Relaxed structures: In4Ga3P6As

In In4Ga3P6As, one P atom in 12 (site 6 of 6) was replaced by S, Sn or Sb. All runs used one cell of 28 atoms, in which the atoms and the lattice relaxed.

In4Ga3P6As (Imm2), relaxed in r2SCAN:
{"group": "Imm2", "cell": {"a": 4.051, "b": 4.051, "c": 40.413}, "sites": [["As", "2b", 0, 0.5, 0.9611], ["Ga", "2a", 0, 0, 0.4265], ["Ga", "2a", 0, 0, 0.8619], ["Ga", "2a", 0, 0, 0.9958], ["In", "2a", 0, 0, 0.1412], ["In", "2a", 0, 0, 0.292], ["In", "2a", 0, 0, 0.5658], ["In", "2a", 0, 0, 0.7166], ["P", "2b", 0, 0.5, 0.1035], ["P", "2b", 0, 0.5, 0.2544], ["P", "2b", 0, 0.5, 0.3943], ["P", "2b", 0, 0.5, 0.5278], ["P", "2b", 0, 0.5, 0.6789], ["P", "2b", 0, 0.5, 0.83]]}

In4Ga3P6As (Imm2), relaxed in PBEsol:
{"group": "Imm2", "cell": {"a": 4.037, "b": 4.038, "c": 40.228}, "sites": [["As", "2b", 0, 0.5, 0.9612], ["Ga", "2a", 0, 0, 0.4264], ["Ga", "2a", 0, 0, 0.8618], ["Ga", "2a", 0, 0, 0.996], ["In", "2a", 0, 0, 0.1413], ["In", "2a", 0, 0, 0.2919], ["In", "2a", 0, 0, 0.566], ["In", "2a", 0, 0, 0.7166], ["P", "2b", 0, 0.5, 0.1036], ["P", "2b", 0, 0.5, 0.2543], ["P", "2b", 0, 0.5, 0.3941], ["P", "2b", 0, 0.5, 0.528], ["P", "2b", 0, 0.5, 0.679], ["P", "2b", 0, 0.5, 0.8298]]}

S substituting for P (site 6 of 6) in In4Ga3P6As (Imm2), 1 in 12, relaxed in r2SCAN:
28
Lattice="4.1075 4.057 0 4.1075 -4.057 0 -2.0538 -2.0285 -20.0737" pbc="T T T"
S 0 -2.029 -18.983
P 4.108 -2.028 -18.983
In 4.108 -4.012 -17.406
In 4.107 -0.045 -17.406
P 2.054 -4.057 -15.935
P 2.054 0 -15.934
In 2.057 -2.029 -14.382
In 6.158 -2.028 -14.382
P 0 -2.029 -12.898
P 4.108 -2.028 -12.893
In 0 -0.001 -11.35
In 4.108 0.001 -11.35
P 2.054 0 -9.858
P 6.161 0 -9.857
In 2.054 -2.028 -8.323
In 2.054 2.028 -8.323
P 4.108 -2.028 -6.818
P 4.108 2.029 -6.817
Ga -0.001 0 -5.53
Ga 4.108 0 -5.53
P 2.054 0 -4.252
P 6.161 0 -4.247
Ga 2.054 -2.028 -2.967
Ga 2.054 2.028 -2.967
As 4.108 -2.028 -1.575
As 4.108 2.029 -1.575
Ga 4.171 0 -0.209
Ga 8.151 0 -0.209

S substituting for P (site 6 of 6) in In4Ga3P6As (Imm2), 1 in 12, relaxed in PBEsol:
28
Lattice="4.0919 4.0442 0 4.0919 -4.0441 0 -2.0459 -2.0221 -19.9809" pbc="T T T"
S 0 -2.022 -18.887
P 4.092 -2.022 -18.89
In 4.092 -3.999 -17.32
In 4.092 -0.045 -17.32
P 2.046 -4.044 -15.854
P 2.046 0 -15.854
In 2.05 -2.022 -14.313
In 6.133 -2.022 -14.313
P 0 -2.022 -12.838
P 4.092 -2.022 -12.83
In 0 -0.002 -11.299
In 4.092 0.002 -11.299
P 2.046 0 -9.815
P 6.138 0 -9.813
In 2.046 -2.022 -8.289
In 2.045 2.022 -8.289
P 4.092 -2.022 -6.791
P 4.092 2.022 -6.791
Ga 0 0 -5.51
Ga 4.092 0 -5.51
P 2.046 0 -4.237
P 6.138 0 -4.235
Ga 2.046 -2.024 -2.958
Ga 6.138 -2.02 -2.958
As 4.092 -2.022 -1.569
As 4.092 2.022 -1.568
Ga 4.149 0 -0.201
Ga 8.127 0 -0.201

Sn substituting for P (site 6 of 6) in In4Ga3P6As (Imm2), 1 in 12, relaxed in r2SCAN:
28
Lattice="4.1088 4.0365 0 4.1089 -4.0365 0 -2.0544 -2.0182 -20.4893" pbc="T T T"
Sn 0 -2.018 -19.432
P 4.109 -2.018 -19.395
In 4.108 -3.952 -17.63
In 4.109 -0.085 -17.63
P 2.054 -4.037 -16.124
P 2.054 0 -16.125
In 2.021 -2.017 -14.577
In 2.088 2.017 -14.577
P 4.109 -2.018 -13.108
P 0 -2.018 -13.047
In 4.106 -4.019 -11.544
In 4.112 -0.018 -11.544
P 2.054 0 -10.049
P 6.163 0 -10.04
In 2.049 -2.013 -8.513
In 2.059 2.013 -8.513
P 4.109 -2.018 -7.006
P 4.109 2.018 -6.998
Ga 4.095 -4.035 -5.704
Ga 4.123 -0.002 -5.704
P 2.054 0 -4.45
P 6.163 0 -4.387
Ga 2.054 -1.978 -3.107
Ga 2.055 1.978 -3.107
As 4.109 -2.018 -1.731
As 4.109 2.018 -1.731
Ga 4.227 0 -0.293
Ga 8.099 0 -0.293

Sn substituting for P (site 6 of 6) in In4Ga3P6As (Imm2), 1 in 12, relaxed in PBEsol:
28
Lattice="4.0919 4.0233 0 4.092 -4.0233 0 -2.0459 -2.0116 -20.4" pbc="T T T"
Sn 0 -2.012 -19.339
P 4.092 -2.012 -19.294
In 4.091 -3.939 -17.549
In 4.093 -0.084 -17.549
P 2.046 -4.023 -16.05
P 2.046 0 -16.052
In 2.01 -2.01 -14.513
In 2.082 2.01 -14.513
P 4.092 -2.012 -13.054
P 0 -2.012 -12.986
In 4.088 -4.003 -11.496
In 4.095 -0.02 -11.496
P 2.046 0 -10.009
P 6.138 0 -9.998
In 2.04 -2.005 -8.481
In 2.052 2.005 -8.481
P 4.092 -2.012 -6.982
P 4.092 2.012 -6.972
Ga 4.075 -4.021 -5.685
Ga 4.109 -0.002 -5.685
P 2.046 0 -4.439
P 6.138 0 -4.368
Ga 2.045 -1.969 -3.098
Ga 2.047 1.969 -3.098
As 4.092 -2.012 -1.719
As 4.092 2.012 -1.718
Ga 4.217 0 -0.287
Ga 8.059 0 -0.287

Sb substituting for P (site 6 of 6) in In4Ga3P6As (Imm2), 1 in 12, relaxed in r2SCAN:
28
Lattice="4.0904 4.0815 0 4.0904 -4.0815 0 -2.0452 -2.0408 -20.349" pbc="T T T"
Sb 0 -2.041 -19.214
P 4.09 -2.041 -19.222
In 4.09 -3.965 -17.535
In 4.091 -0.116 -17.535
P 2.045 -4.081 -16.025
P 2.045 0 -16.026
In 2.009 -2.04 -14.509
In 2.082 2.04 -14.509
P 0 -2.041 -12.97
P 4.09 -2.041 -13.032
In 4.088 -4.062 -11.487
In 4.093 -0.019 -11.487
P 2.045 0 -9.983
P 6.136 0 -9.975
In 2.04 -2.036 -8.467
In 2.05 2.036 -8.467
P 4.09 -2.041 -6.953
P 4.09 2.041 -6.945
Ga 4.079 -4.08 -5.667
Ga 4.102 -0.002 -5.667
P 2.045 0 -4.4
P 6.136 0 -4.348
Ga 2.045 -2.007 -3.079
Ga 2.046 2.007 -3.079
As 4.09 -2.041 -1.689
As 4.09 2.041 -1.688
Ga 4.223 0 -0.29
Ga 8.048 0 -0.29

Sb substituting for P (site 6 of 6) in In4Ga3P6As (Imm2), 1 in 12, relaxed in PBEsol:
28
Lattice="4.0769 4.0677 0 4.0768 -4.0677 0 -2.0384 -2.0339 -20.2533" pbc="T T T"
Sb 0 -2.034 -19.12
P 4.077 -2.034 -19.12
In 4.076 -3.952 -17.445
In 4.077 -0.116 -17.445
P 2.038 -4.068 -15.945
P 2.038 0 -15.947
In 2 -2.033 -14.438
In 2.077 2.033 -14.438
P 4.077 -2.034 -12.973
P 0 -2.034 -12.904
In 4.074 -4.046 -11.434
In 4.08 -0.021 -11.434
P 2.038 0 -9.939
P 6.115 0 -9.93
In 2.033 -2.028 -8.431
In 2.044 2.028 -8.431
P 4.077 -2.034 -6.927
P 4.077 2.034 -6.917
Ga 4.063 -4.065 -5.646
Ga 4.091 -0.002 -5.646
P 2.038 0 -4.388
P 6.115 0 -4.329
Ga 2.038 -1.997 -3.069
Ga 2.039 1.997 -3.069
As 4.077 -2.034 -1.681
As 4.077 2.034 -1.679
Ga 4.213 0 -0.284
Ga 8.017 0 -0.284
